Relaxed structures: In3P2As

In In3P2As, a fraction x of the As atoms was replaced by Sb. Every composition used one cell of 12 atoms with 2 of these sites, and the atoms and the lattice relaxed.

In6P4SbAs (C222), relaxed in PBEsol (our DFT code):
{"group": "C222", "cell": {"a": 6.019, "b": 18.043, "c": 6.019}, "sites": [["As", "2a", 0, 0, 0], ["In", "4k", 0.25, 0.25, 0.7445], ["In", "8l", 0.2416, 0.091, 0.2393], ["P", "4g", 0, 0.3284, 0], ["P", "4h", 0, 0.1695, 0.5], ["Sb", "2c", 0, 0.5, 0.5]]}

In6P4SbAs (C222), relaxed in HSE06 (VASP):
{"group": "C222", "cell": {"a": 6.037, "b": 18.112, "c": 6.036}, "sites": [["As", "2a", 0, 0, 0], ["In", "4k", 0.25, 0.25, 0.7449], ["In", "8l", 0.2416, 0.0908, 0.2395], ["P", "4g", 0, 0.3286, 0], ["P", "4h", 0, 0.1695, 0.5], ["Sb", "2c", 0, 0.5, 0.5]]}

In6P4SbAs (C222), relaxed in LDA (CP2K):
{"group": "C222", "cell": {"a": 5.977, "b": 17.929, "c": 5.979}, "sites": [["As", "2a", 0, 0, 0], ["In", "4k", 0.25, 0.25, 0.7447], ["In", "8l", 0.2418, 0.0909, 0.2395], ["P", "4g", 0, 0.3284, 0], ["P", "4h", 0, 0.1694, 0.5], ["Sb", "2c", 0, 0.5, 0.5]]}
